Orthorhombic Ca3LaSe4 from first principles

This crystal was built from Sr3LaSe4 (Cmmm) by replacing Sr by Ca.

VASP relaxed the cell in r2SCAN, with PBE PAW potentials (Ca_sv, Se, La), a 450 eV cutoff, Gaussian smearing of 0.1 eV. That geometry also served for the hybrid HSE06 (VASP). A copy was also relaxed with PBEsol (VASP) and the machine-learned potential MACE-MPA-0.

Computing times, on virtual CPUs of a shared Intel Xeon server
Method | k-points | One run
r2SCAN (VASP) | 5×5×9 | 3.7 min on 2 CPUs
PBEsol (VASP) | 5×5×9 | 3.8 min on 1 CPU
MS-B86bl (VASP) | 5×5×9 | 4.8 min on 2 CPUs
HSE06 (VASP) | 4×4×8 | 9.8 min on 16 CPUs
MACE-MPA-0 | n/a | under 1 s on 1 CPU
One run is the wall time to compute the 8-atom cell from scratch, at fixed geometry with those k-points, plus any analysis of its bands, orbitals and charges, which differs between methods. HSE06 (VASP) takes its exact exchange from every second k-point along each axis.

HSE06 tends to make a metal's bands too wide and its moments too large, so a GGA is often nearer to measurement. The density of states is a broadened average over interpolated bands, and can be 20% or more from the value at the Fermi level itself.

Orthorhombic, Cmmm (No. 65), with a = 8.478 Å, b = 11.979 Å, c = 4.215 Å
Se 4h (0.243, 0, 1/2), 4i (0, 0.2475, 0)
Ca 2a (0, 0, 0), 4f (1/4, 1/4, 1/2)
La 2b (0, 1/2, 0)

Property | r2SCAN | HSE06 | PBEsol | MACE-MPA-0
Formation energy (eV/atom) | −2.265 | n/a | −2.006 | −1.994
Volume per atom (Å³) | 26.76 | n/a | 25.77 | 26.87
Bulk modulus (GPa) | n/a | n/a | n/a | 50
Density of states at E_F (states/eV per atom) | 0.28 | 0.22 | 0.26 | n/a

It has no band gap in r2SCAN, and the states at the Fermi level are mainly La d and Ca d. It has none in HSE06 either.

At 0 K, MACE-MPA-0 finds no imaginary vibration in a supercell of 16 atoms.